Computed properties of Ti3W3C4 (P3m1)

Ti3W3C4 was derived from Ti3Cr3C4 (P3m1; itself made from Ti3C2 by substitution) by replacing Cr by V, then replacing V by W.

The geometry is from r2SCAN (our DFT code, 500 eV cutoff) under symmetry constraints. Values from the hybrid HSE06 (our DFT code) and the machine-learned potential MACE-MPA-0 follow a separate relaxation.

Computing times, on virtual CPUs of a shared AMD EPYC server
Method | k-points | One run
r2SCAN (our DFT code) | 11×11×2 | 63 s on 1 CPU
r2SCAN (VASP) | 11×11×2 | not given
r2SCAN (our DFT code, second run) | 11×11×2 | 39 s on 1 CPU
HSE06 (our DFT code) | 10×10×2 | 76 s on 4 CPUs
HSE03 (our DFT code) | 10×10×2 | 77 s on 4 CPUs
MACE-MPA-0 | n/a | under 1 s on 1 CPU
One run is the wall time to compute the 10-atom cell from scratch, at fixed geometry with those k-points, plus any analysis of its bands, orbitals and charges, which differs between methods.

A machine-learned potential finds that this structure, once disturbed, distorts and gains at least 117 meV per atom. The formation energy's elemental references include diamond-cubic C. HSE06 tends to make a metal's bands too wide and its moments too large, so a GGA is often nearer to measurement. The density of states is a broadened average over interpolated bands, and can be 20% or more from the value at the Fermi level itself.

Property | Method and value
Formation energy (eV/atom) | r2SCAN gives −0.262, HSE06 gives −0.230, MACE-MPA-0 gives −0.221
Volume per atom (Å³) | r2SCAN gives 12.23, HSE06 gives 12.09, MACE-MPA-0 gives 12.14
Density of states at E_F (states/eV per atom) | r2SCAN gives 0.64, HSE06 gives 0.49

It has no band gap in r2SCAN, and the states at the Fermi level are mainly Ti d and W d. It has none in HSE06 or HSE03 either.

At 0 K, MACE-MPA-0 finds it unstable, with imaginary vibration at the zone centre (down to 74i cm⁻¹).

The crystal is trigonal (P3m1). Its primitive cell in fractional coordinates:
a, b, c = 3.076, 3.076, 14.92 Å; α, β, γ = 90°, 90°, 120°
C 0.6667 0.3333 0.9102
C 0.3333 0.6667 0.4147
C 0.6667 0.3333 0.5885
C 0.3333 0.6667 0.0841
Ti 0.6667 0.3333 0.3444
Ti 0.6667 0.3333 0.159
Ti 0.3333 0.6667 0.6598
W 0.3333 0.6667 0.8379
W 0 0 0.9994
W 0 0 0.5018